Relaxed structures: NbGa

Superlattices of NbGa and NbAl were built with (110) interfaces. Each has n planes of Ga and then n of Al, and n was varied. Each stands free: its atoms and lattice relaxed, so the two kinds of layer share one in-plane lattice. The two pure crystals are given unstrained, in the same structure.

NbGa (I41/amd), relaxed in PBEsol (VASP):
{"group": "I4_1/amd", "origin": 2, "cell": {"a": 3.629, "c": 19.68}, "sites": [["Ga", "8e", 0, 0.25, 0.0407], ["Nb", "8e", 0, 0.25, 0.1734]]}

Nb2AlGa (I-4m2), 1 + 1 superlattice, relaxed in PBEsol (VASP):
{"group": "I-4m2", "cell": {"a": 3.635, "c": 19.846}, "sites": [["Al", "4e", 0, 0, 0.1646], ["Ga", "4f", 0, 0.5, 0.0839], ["Nb", "4e", 0, 0, 0.2975], ["Nb", "4f", 0, 0.5, 0.5482]]}

Nb2AlGa (P2/c), 2 + 2 superlattice, relaxed in PBEsol (VASP):
{"group": "P2/c", "cell": {"a": 5.148, "b": 5.146, "c": 10.244, "beta": 104.54}, "sites": [["Al", "4g", 0.1682, 0.1277, 0.58], ["Ga", "4g", 0.335, 0.3774, 0.4175], ["Nb", "4g", 0.1999, 0.3723, 0.1531], ["Nb", "4g", 0.2942, 0.123, 0.8455]]}

NbAl (I41/amd), relaxed in r2SCAN (VASP):
{"group": "I4_1/amd", "origin": 2, "cell": {"a": 3.67, "c": 20.08}, "sites": [["Al", "8e", 0, 0.25, 0.2093], ["Nb", "8e", 0, 0.25, 0.0769]]}

NbAl (I41/amd), relaxed in PBEsol (VASP):
{"group": "I4_1/amd", "origin": 2, "cell": {"a": 3.649, "c": 20.038}, "sites": [["Al", "8e", 0, 0.25, 0.2091], ["Nb", "8e", 0, 0.25, 0.0773]]}
